Ge3S2BrCl (Cm)

Ge3S2BrCl was built from Pb3S2Br2 (C2/m) by replacing 50% of the Br by Cl in an ordered pattern, then replacing Pb by Ge.

How was it computed?
Structure relaxed by PBEsol in our DFT code. Also run on that structure: the hybrid HSE06 (VASP).

Computing times, on virtual CPUs of a shared AMD EPYC server
Method | k-points | One run
PBEsol (our DFT code) | 7×7×4 | 44 s on 1 CPU
r2SCAN-L (VASP) | 7×7×4 | not given
DD-RSH-CAM+SOC (our DFT code) | 4×4×2 | 4.7 min on 2 CPUs
HSE06 (VASP) | 4×4×2 | not given
One run is the wall time to compute the 7-atom cell from scratch, at fixed geometry with those k-points, plus any analysis of its bands, orbitals and charges, which differs between methods. One run of DD-RSH-CAM+SOC (our DFT code) leaves out the run for its permittivity.

The formation energy's elemental references include the Br2 molecule and the S8 molecule.

Where are the atoms?
The crystal is monoclinic (Cm). Its primitive cell in JSON:
{"lattice_angstrom": [[6.2814, -1.9139, 0.0918], [6.2814, 1.9139, 0.0918], [-1.2362, 0.0, 6.9585]], "species": ["S", "S", "Cl", "Br", "Ge", "Ge", "Ge"], "fractional": [[0.3635, 0.3635, 0.093], [0.6291, 0.6291, 0.9099], [0.117, 0.117, 0.344], [0.8844, 0.8844, 0.642], [0.0055, 0.0055, 0.0099], [0.2497, 0.2497, 0.7827], [0.7507, 0.7507, 0.2185]]}

What does the calculation predict?
Method | Band gap (eV) | Formation energy (eV/atom) | Volume per atom (Å³) | Harmonic-mean electron mass (m_e)
PBEsol | 0.70 | −0.478 | 23.96 | 0.255
HSE06 | 1.25 | n/a | n/a | n/a

In PBEsol the gap is direct; the valence edge is mainly S p and Ge s; the conduction edge is mainly Ge p. The machine-learned potential PET-OMat-S disagrees on the volume per atom, giving 28.54 Å³. r2SCAN in our DFT code has no result, as its relaxation didn't settle in 14 steps. The hybrid HSE06 in our DFT code has no result, as its relaxation didn't settle in 14 steps.

What is known of its stability?
At 0 K, PBEsol finds almost no stiffness against one strain, though local-orbital LDA in the program CP2K finds no imaginary vibration at the zone centre.